Relaxed structures: Rh3Cu

Films of Rh3Cu with (100) faces were cut to different thicknesses. Each has the bulk's composition, and bare surfaces. The in-plane lattice was held at the bulk's, and all atoms relaxed.

Rh3Cu (I4/mmm), relaxed in r2SCAN:
{"group": "I4/mmm", "cell": {"a": 3.748, "c": 15.129}, "sites": [["Cu", "4e", 0, 0, 0.3759], ["Rh", "4c", 0, 0.5, 0], ["Rh", "4d", 0, 0.5, 0.25], ["Rh", "4e", 0, 0, 0.1261]]}

Rh3Cu (I4/mmm), relaxed in PBEsol:
{"group": "I4/mmm", "cell": {"a": 3.728, "c": 15.061}, "sites": [["Cu", "4e", 0, 0, 0.376], ["Rh", "4c", 0, 0.5, 0], ["Rh", "4d", 0, 0.5, 0.25], ["Rh", "4e", 0, 0, 0.1261]]}

The (100) surface of Rh3Cu (I4/mmm), 3.7 Å film, relaxed in r2SCAN:
16
Lattice="15.1289 0 0 0 3.748 0 0 0 14.864" pbc="T T F"
Rh 0 0 6.332
Cu 1.951 1.874 6.343
Cu 13.177 1.874 6.343
Rh 3.905 0 6.595
Rh 11.224 0 6.595
Rh 5.745 1.874 6.748
Rh 9.384 1.874 6.748
Rh 7.564 0 6.799
Rh 1.819 0 8.116
Rh 13.31 0 8.116
Rh 0 1.874 8.065
Rh 3.659 1.874 8.269
Rh 11.47 1.874 8.269
Cu 5.613 0 8.521
Cu 9.516 0 8.521
Rh 7.564 1.874 8.532

The (100) surface of Rh3Cu (I4/mmm), 3.7 Å film, relaxed in PBEsol:
16
Lattice="15.0607 0 0 0 3.7279 0 0 0 14.864" pbc="T T F"
Rh 0 0 6.327
Cu 1.942 1.864 6.35
Cu 13.119 1.864 6.35
Rh 3.897 0 6.595
Rh 11.164 0 6.595
Rh 5.715 1.864 6.75
Rh 9.346 1.864 6.75
Rh 7.53 0 6.809
Rh 1.815 0 8.114
Rh 13.245 0 8.114
Rh 0 1.864 8.055
Rh 3.633 1.864 8.269
Rh 11.428 1.864 8.269
Cu 5.588 0 8.514
Cu 9.472 0 8.514
Rh 7.53 1.864 8.537

The (100) surface of Rh3Cu (I4/mmm), 5.6 Å film, relaxed in r2SCAN:
24
Lattice="15.1289 0 0 0 3.748 0 0 0 16.7279" pbc="T T F"
Rh 0 0 6.533
Rh 7.564 0 6.514
Rh 5.71 1.874 6.539
Rh 9.419 1.874 6.539
Rh 3.812 0 6.553
Rh 11.317 0 6.553
Cu 1.933 1.874 6.58
Cu 13.196 1.874 6.58
Rh 1.887 0 8.364
Cu 5.712 0 8.364
Cu 9.417 0 8.364
Rh 13.242 0 8.364
Rh 0 1.874 8.364
Rh 3.854 1.874 8.364
Rh 7.564 1.874 8.364
Rh 11.275 1.874 8.364
Cu 1.933 1.874 10.148
Cu 13.196 1.874 10.148
Rh 0 0 10.194
Rh 3.812 0 10.175
Rh 7.564 0 10.214
Rh 11.317 0 10.175
Rh 5.71 1.874 10.189
Rh 9.419 1.874 10.189

The (100) surface of Rh3Cu (I4/mmm), 5.6 Å film, relaxed in PBEsol:
24
Lattice="15.0607 0 0 0 3.7279 0 0 0 16.7279" pbc="T T F"
Rh 0 0 6.545
Rh 7.53 0 6.521
Rh 5.684 1.864 6.543
Rh 9.377 1.864 6.543
Rh 3.799 0 6.563
Rh 11.262 0 6.563
Cu 1.918 1.864 6.585
Cu 13.142 1.864 6.585
Rh 1.887 0 8.364
Cu 5.688 0 8.364
Cu 9.373 0 8.364
Rh 13.174 0 8.364
Rh 0 1.864 8.364
Rh 3.83 1.864 8.364
Rh 7.53 1.864 8.364
Rh 11.231 1.864 8.364
Cu 1.918 1.864 10.143
Cu 13.142 1.864 10.143
Rh 0 0 10.183
Rh 3.799 0 10.165
Rh 7.53 0 10.207
Rh 11.262 0 10.165
Rh 5.684 1.864 10.185
Rh 9.377 1.864 10.185

The (100) surface of Rh3Cu (I4/mmm), 7.5 Å film, relaxed in r2SCAN:
32
Lattice="15.1289 0 0 0 3.748 0 0 0 18.5919" pbc="T T F"
Rh 0 0 6.484
Rh 3.883 0 6.537
Rh 11.246 0 6.537
Cu 1.938 1.874 6.508
Cu 13.191 1.874 6.508
Rh 7.564 0 6.556
Rh 5.735 1.874 6.589
Rh 9.394 1.874 6.589
Rh 1.915 0 8.297
Rh 13.214 0 8.297
Rh 0 1.874 8.286
Rh 3.813 1.874 8.338
Rh 11.316 1.874 8.338
Cu 5.699 0 8.427
Cu 9.43 0 8.427
Rh 7.564 1.874 8.432
Rh 0 0 10.16
Cu 1.865 1.874 10.165
Cu 13.264 1.874 10.165
Rh 3.751 0 10.254
Rh 7.564 0 10.306
Rh 11.378 0 10.254
Rh 5.65 1.874 10.295
Rh 9.479 1.874 10.295
Rh 1.829 0 12.003
Rh 13.3 0 12.003
Rh 0 1.874 12.036
Cu 5.627 0 12.084
Cu 9.502 0 12.084
Rh 3.682 1.874 12.054
Rh 7.564 1.874 12.108
Rh 11.447 1.874 12.054

The (100) surface of Rh3Cu (I4/mmm), 7.5 Å film, relaxed in PBEsol:
32
Lattice="15.0607 0 0 0 3.7279 0 0 0 18.5919" pbc="T T F"
Rh 0 0 6.499
Cu 1.926 1.864 6.521
Cu 13.135 1.864 6.521
Rh 3.867 0 6.553
Rh 7.53 0 6.573
Rh 11.194 0 6.553
Rh 5.712 1.864 6.6
Rh 9.349 1.864 6.6
Rh 1.909 0 8.3
Rh 13.151 0 8.3
Rh 0 1.864 8.289
Rh 3.794 1.864 8.345
Rh 11.266 1.864 8.345
Cu 5.676 0 8.432
Cu 9.385 0 8.432
Rh 7.53 1.864 8.441
Rh 0 0 10.151
Rh 3.736 0 10.246
Rh 11.325 0 10.246
Cu 1.854 1.864 10.16
Cu 13.206 1.864 10.16
Rh 7.53 0 10.302
Rh 5.621 1.864 10.292
Rh 9.44 1.864 10.292
Rh 1.818 0 11.992
Rh 13.242 0 11.992
Rh 0 1.864 12.019
Rh 3.664 1.864 12.039
Rh 11.397 1.864 12.039
Cu 5.604 0 12.071
Cu 9.457 0 12.071
Rh 7.53 1.864 12.093

The (100) surface of Rh3Cu (I4/mmm), 9.3 Å film, relaxed in r2SCAN:
40
Lattice="15.1289 0 0 0 3.748 0 0 0 20.4559" pbc="T T F"
Rh 0 0 6.543
Rh 3.836 0 6.534
Rh 7.564 0 6.503
Rh 11.293 0 6.534
Cu 1.91 1.874 6.532
Rh 5.705 1.874 6.543
Rh 9.423 1.874 6.543
Cu 13.218 1.874 6.532
Rh 1.904 0 8.335
Rh 13.225 0 8.335
Rh 3.809 1.874 8.325
Rh 11.32 1.874 8.325
Cu 5.7 0 8.37
Cu 9.429 0 8.37
Rh 0 1.874 8.353
Rh 7.564 1.874 8.357
Rh 0 0 10.228
Rh 3.77 0 10.228
Rh 7.564 0 10.228
Rh 11.358 0 10.228
Cu 1.892 1.874 10.228
Rh 5.652 1.874 10.228
Rh 9.477 1.874 10.228
Cu 13.236 1.874 10.228
Rh 1.904 0 12.121
Cu 5.7 0 12.086
Cu 9.429 0 12.086
Rh 13.225 0 12.121
Rh 0 1.874 12.103
Rh 3.809 1.874 12.131
Rh 7.564 1.874 12.099
Rh 11.32 1.874 12.131
Rh 0 0 13.913
Rh 3.836 0 13.922
Rh 11.293 0 13.922
Cu 1.91 1.874 13.924
Rh 5.705 1.874 13.913
Rh 9.423 1.874 13.913
Cu 13.218 1.874 13.924
Rh 7.564 0 13.952

The (100) surface of Rh3Cu (I4/mmm), 9.3 Å film, relaxed in PBEsol:
40
Lattice="15.0607 0 0 0 3.7279 0 0 0 20.4559" pbc="T T F"
Rh 7.53 0 6.523
Cu 1.9 1.864 6.55
Cu 13.161 1.864 6.55
Rh 0 0 6.563
Rh 3.822 0 6.553
Rh 11.239 0 6.553
Rh 5.68 1.864 6.556
Rh 9.381 1.864 6.556
Rh 1.898 0 8.342
Rh 13.162 0 8.342
Rh 3.788 1.864 8.338
Rh 11.273 1.864 8.338
Cu 5.676 0 8.377
Cu 9.385 0 8.377
Rh 0 1.864 8.362
Rh 7.53 1.864 8.369
Rh 0 0 10.228
Rh 3.755 0 10.228
Rh 7.53 0 10.228
Rh 11.306 0 10.228
Cu 1.88 1.864 10.228
Rh 5.627 1.864 10.228
Rh 9.434 1.864 10.228
Cu 13.18 1.864 10.228
Rh 1.898 0 12.114
Cu 5.676 0 12.079
Cu 9.385 0 12.079
Rh 13.162 0 12.114
Rh 0 1.864 12.094
Rh 3.788 1.864 12.117
Rh 7.53 1.864 12.087
Rh 11.273 1.864 12.117
Rh 0 0 13.893
Rh 3.822 0 13.903
Rh 7.53 0 13.933
Rh 11.239 0 13.903
Cu 1.9 1.864 13.906
Rh 5.68 1.864 13.899
Rh 9.381 1.864 13.899
Cu 13.161 1.864 13.906
